Relaxed structures: Ga2AlN3

In Ga2AlN3, every N atom was replaced by P, As or Sb. Each began in the structure of Ga2AlN3, and the atoms and the lattice relaxed within its symmetry.

Ga2AlN3 (P63mc), relaxed in r2SCAN (our DFT code):
{"group": "P6_3mc", "cell": {"a": 3.157, "c": 15.372}, "sites": [["Al", "2b", "1/3", "2/3", 0.3325], ["Ga", "2b", "1/3", "2/3", 0.6677], ["Ga", "2b", "1/3", "2/3", 0.9984], ["N", "2b", "1/3", "2/3", 0.1255], ["N", "2b", "1/3", "2/3", 0.4557], ["N", "2b", "1/3", "2/3", 0.7953]]}

Ga2AlN3 (P63mc), relaxed in AM05 (VASP):
{"group": "P6_3mc", "cell": {"a": 3.157, "c": 15.366}, "sites": [["Al", "2b", "1/3", "2/3", 0.3325], ["Ga", "2b", "1/3", "2/3", 0.6676], ["Ga", "2b", "1/3", "2/3", 0.9984], ["N", "2b", "1/3", "2/3", 0.1255], ["N", "2b", "1/3", "2/3", 0.456], ["N", "2b", "1/3", "2/3", 0.795]]}

Ga2AlN3 (P63mc), relaxed in HSE06 (our DFT code):
{"group": "P6_3mc", "cell": {"a": 3.157, "c": 15.349}, "sites": [["Al", "2b", "1/3", "2/3", 0.3326], ["Ga", "2b", "1/3", "2/3", 0.6676], ["Ga", "2b", "1/3", "2/3", 0.9982], ["N", "2b", "1/3", "2/3", 0.1255], ["N", "2b", "1/3", "2/3", 0.4558], ["N", "2b", "1/3", "2/3", 0.7953]]}

Ga2AlP3 (P63mc), relaxed in r2SCAN (our DFT code):
{"group": "P6_3mc", "cell": {"a": 3.851, "c": 19.035}, "sites": [["Al", "2b", "1/3", "2/3", 0.3332], ["Ga", "2b", "1/3", "2/3", 0.0004], ["Ga", "2b", "1/3", "2/3", 0.6668], ["P", "2b", "1/3", "2/3", 0.1249], ["P", "2b", "1/3", "2/3", 0.4582], ["P", "2b", "1/3", "2/3", 0.7914]]}

Ga2AlP3 (P63mc), relaxed in AM05 (VASP):
{"group": "P6_3mc", "cell": {"a": 3.846, "c": 18.992}, "sites": [["Al", "2b", "1/3", "2/3", 0.3332], ["Ga", "2b", "1/3", "2/3", 0.0004], ["Ga", "2b", "1/3", "2/3", 0.6667], ["P", "2b", "1/3", "2/3", 0.125], ["P", "2b", "1/3", "2/3", 0.4585], ["P", "2b", "1/3", "2/3", 0.7912]]}

Ga2AlP3 (P63mc), relaxed in HSE06 (our DFT code):
{"group": "P6_3mc", "cell": {"a": 3.858, "c": 19.046}, "sites": [["Al", "2b", "1/3", "2/3", 0.3332], ["Ga", "2b", "1/3", "2/3", 0.0002], ["Ga", "2b", "1/3", "2/3", 0.6668], ["P", "2b", "1/3", "2/3", 0.125], ["P", "2b", "1/3", "2/3", 0.4581], ["P", "2b", "1/3", "2/3", 0.7916]]}

Ga2AlAs3 (P63mc), relaxed in r2SCAN (our DFT code):
{"group": "P6_3mc", "cell": {"a": 3.998, "c": 19.766}, "sites": [["Al", "2b", "1/3", "2/3", 0.3331], ["As", "2b", "1/3", "2/3", 0.125], ["As", "2b", "1/3", "2/3", 0.458], ["As", "2b", "1/3", "2/3", 0.7916], ["Ga", "2b", "1/3", "2/3", 0.0004], ["Ga", "2b", "1/3", "2/3", 0.6669]]}

Ga2AlAs3 (P63mc), relaxed in AM05 (VASP):
{"group": "P6_3mc", "cell": {"a": 4.003, "c": 19.767}, "sites": [["Al", "2b", "1/3", "2/3", 0.3331], ["As", "2b", "1/3", "2/3", 0.125], ["As", "2b", "1/3", "2/3", 0.4582], ["As", "2b", "1/3", "2/3", 0.7914], ["Ga", "2b", "1/3", "2/3", 0.0004], ["Ga", "2b", "1/3", "2/3", 0.6668]]}

Ga2AlAs3 (P63mc), relaxed in HSE06 (our DFT code):
{"group": "P6_3mc", "cell": {"a": 4.008, "c": 19.792}, "sites": [["Al", "2b", "1/3", "2/3", 0.3331], ["As", "2b", "1/3", "2/3", 0.125], ["As", "2b", "1/3", "2/3", 0.458], ["As", "2b", "1/3", "2/3", 0.7917], ["Ga", "2b", "1/3", "2/3", 0.0002], ["Ga", "2b", "1/3", "2/3", 0.6669]]}

Ga2AlSb3 (P63mc), relaxed in r2SCAN (our DFT code):
{"group": "P6_3mc", "cell": {"a": 4.332, "c": 21.442}, "sites": [["Al", "2b", "1/3", "2/3", 0.3333], ["Ga", "2b", "1/3", "2/3", 0.0007], ["Ga", "2b", "1/3", "2/3", 0.6666], ["Sb", "2b", "1/3", "2/3", 0.1249], ["Sb", "2b", "1/3", "2/3", 0.4586], ["Sb", "2b", "1/3", "2/3", 0.791]]}

Ga2AlSb3 (P63mc), relaxed in AM05 (VASP):
{"group": "P6_3mc", "cell": {"a": 4.332, "c": 21.412}, "sites": [["Al", "2b", "1/3", "2/3", 0.3333], ["Ga", "2b", "1/3", "2/3", 0.0006], ["Ga", "2b", "1/3", "2/3", 0.6665], ["Sb", "2b", "1/3", "2/3", 0.1249], ["Sb", "2b", "1/3", "2/3", 0.4588], ["Sb", "2b", "1/3", "2/3", 0.7908]]}
